Relaxed structures: W2Ta3

A uniaxial stress strained W2Ta3 along [100]. Positive strain is tensile. The atoms and the rest of the lattice relaxed, so that the only stress is the imposed one.

W2Ta3 (Fmmm), -1% uniaxial strain along [100], relaxed in r2SCAN:
{"group": "Fmmm", "cell": {"a": 3.193, "b": 4.647, "c": 22.938}, "sites": [["Ta", "4a", 0, 0, 0], ["Ta", "8i", 0, 0, 0.3959], ["W", "8i", 0, 0, 0.2029]]}

W2Ta3 (Fmmm), -1% uniaxial strain along [100], relaxed in PBEsol:
{"group": "Fmmm", "cell": {"a": 3.182, "b": 4.61, "c": 22.785}, "sites": [["Ta", "4a", 0, 0, 0], ["Ta", "8i", 0, 0, 0.3962], ["W", "8i", 0, 0, 0.2027]]}

W2Ta3 (Fmmm), -2% uniaxial strain along [100], relaxed in r2SCAN:
{"group": "Fmmm", "cell": {"a": 3.16, "b": 4.661, "c": 23.036}, "sites": [["Ta", "4a", 0, 0, 0], ["Ta", "8i", 0, 0, 0.3957], ["W", "8i", 0, 0, 0.203]]}

W2Ta3 (Fmmm), -2% uniaxial strain along [100], relaxed in PBEsol:
{"group": "Fmmm", "cell": {"a": 3.15, "b": 4.624, "c": 22.889}, "sites": [["Ta", "4a", 0, 0, 0], ["Ta", "8i", 0, 0, 0.396], ["W", "8i", 0, 0, 0.2028]]}

W2Ta3 (Fmmm), -3% uniaxial strain along [100], relaxed in r2SCAN:
{"group": "Fmmm", "cell": {"a": 3.128, "b": 4.675, "c": 23.149}, "sites": [["Ta", "4a", 0, 0, 0], ["Ta", "8i", 0, 0, 0.3956], ["W", "8i", 0, 0, 0.203]]}

W2Ta3 (Fmmm), -3% uniaxial strain along [100], relaxed in PBEsol:
{"group": "Fmmm", "cell": {"a": 3.118, "b": 4.637, "c": 23.001}, "sites": [["Ta", "4a", 0, 0, 0], ["Ta", "8i", 0, 0, 0.3959], ["W", "8i", 0, 0, 0.2029]]}

W2Ta3 (Fmmm), -3% uniaxial strain along [100], other dimensions held, relaxed in r2SCAN:
{"group": "Fmmm", "cell": {"a": 3.128, "b": 4.632, "c": 22.846}, "sites": [["Ta", "4a", 0, 0, 0], ["Ta", "8i", 0, 0, 0.396], ["W", "8i", 0, 0, 0.2028]]}

W2Ta3 (Fmmm), -3% uniaxial strain along [100], other dimensions held, relaxed in PBEsol:
{"group": "Fmmm", "cell": {"a": 3.118, "b": 4.596, "c": 22.694}, "sites": [["Ta", "4a", 0, 0, 0], ["Ta", "8i", 0, 0, 0.3963], ["W", "8i", 0, 0, 0.2026]]}
